Relaxed structures: Ga2AlN3

In Ga2AlN3, every N atom was replaced by P or As. Each began in the structure of Ga2AlN3, and the atoms and the lattice relaxed within its symmetry.

Ga2AlN3 (P63mc), relaxed in PBEsol+D3(BJ) (VASP):
{"group": "P6_3mc", "cell": {"a": 3.14, "c": 15.287}, "sites": [["Al", "2b", "1/3", "2/3", 0.9991], ["Ga", "2b", "1/3", "2/3", 0.3343], ["Ga", "2b", "1/3", "2/3", 0.6651], ["N", "2b", "1/3", "2/3", 0.1225], ["N", "2b", "1/3", "2/3", 0.4618], ["N", "2b", "1/3", "2/3", 0.7922]]}

Ga2AlN3 (P63mc), relaxed in optB88-vdW (SIESTA):
{"group": "P6_3mc", "cell": {"a": 3.195, "c": 15.6}, "sites": [["Al", "2b", "1/3", "2/3", 0.9992], ["Ga", "2b", "1/3", "2/3", 0.3346], ["Ga", "2b", "1/3", "2/3", 0.6651], ["N", "2b", "1/3", "2/3", 0.1218], ["N", "2b", "1/3", "2/3", 0.4622], ["N", "2b", "1/3", "2/3", 0.7921]]}

Ga2AlP3 (P63mc), relaxed in PBEsol (Quantum ESPRESSO):
{"group": "P6_3mc", "cell": {"a": 3.843, "c": 18.987}, "sites": [["Al", "2b", "1/3", "2/3", 0.9999], ["Ga", "2b", "1/3", "2/3", 0.3334], ["Ga", "2b", "1/3", "2/3", 0.6671], ["P", "2b", "1/3", "2/3", 0.125], ["P", "2b", "1/3", "2/3", 0.458], ["P", "2b", "1/3", "2/3", 0.7916]]}

Ga2AlP3 (P63mc), relaxed in PBEsol+D3(BJ) (VASP):
{"group": "P6_3mc", "cell": {"a": 3.809, "c": 18.829}, "sites": [["Al", "2b", "1/3", "2/3", 0], ["Ga", "2b", "1/3", "2/3", 0.3334], ["Ga", "2b", "1/3", "2/3", 0.6672], ["P", "2b", "1/3", "2/3", 0.1251], ["P", "2b", "1/3", "2/3", 0.4578], ["P", "2b", "1/3", "2/3", 0.7916]]}

Ga2AlP3 (P63mc), relaxed in optB88-vdW (SIESTA):
{"group": "P6_3mc", "cell": {"a": 3.909, "c": 19.337}, "sites": [["Al", "2b", "1/3", "2/3", 0.9998], ["Ga", "2b", "1/3", "2/3", 0.3338], ["Ga", "2b", "1/3", "2/3", 0.667], ["P", "2b", "1/3", "2/3", 0.1243], ["P", "2b", "1/3", "2/3", 0.4586], ["P", "2b", "1/3", "2/3", 0.7916]]}

Ga2AlAs3 (P63mc), relaxed in PBEsol (Quantum ESPRESSO):
{"group": "P6_3mc", "cell": {"a": 3.995, "c": 19.737}, "sites": [["Al", "2b", "1/3", "2/3", 0.9998], ["As", "2b", "1/3", "2/3", 0.1248], ["As", "2b", "1/3", "2/3", 0.4582], ["As", "2b", "1/3", "2/3", 0.7916], ["Ga", "2b", "1/3", "2/3", 0.3336], ["Ga", "2b", "1/3", "2/3", 0.667]]}

Ga2AlAs3 (P63mc), relaxed in PBEsol+D3(BJ) (VASP):
{"group": "P6_3mc", "cell": {"a": 3.959, "c": 19.567}, "sites": [["Al", "2b", "1/3", "2/3", 0.9998], ["As", "2b", "1/3", "2/3", 0.1249], ["As", "2b", "1/3", "2/3", 0.458], ["As", "2b", "1/3", "2/3", 0.7916], ["Ga", "2b", "1/3", "2/3", 0.3335], ["Ga", "2b", "1/3", "2/3", 0.6671]]}

Ga2AlAs3 (P63mc), relaxed in optB88-vdW (SIESTA):
{"group": "P6_3mc", "cell": {"a": 4.072, "c": 20.137}, "sites": [["Al", "2b", "1/3", "2/3", 0.9997], ["As", "2b", "1/3", "2/3", 0.1242], ["As", "2b", "1/3", "2/3", 0.4587], ["As", "2b", "1/3", "2/3", 0.7916], ["Ga", "2b", "1/3", "2/3", 0.3339], ["Ga", "2b", "1/3", "2/3", 0.6669]]}
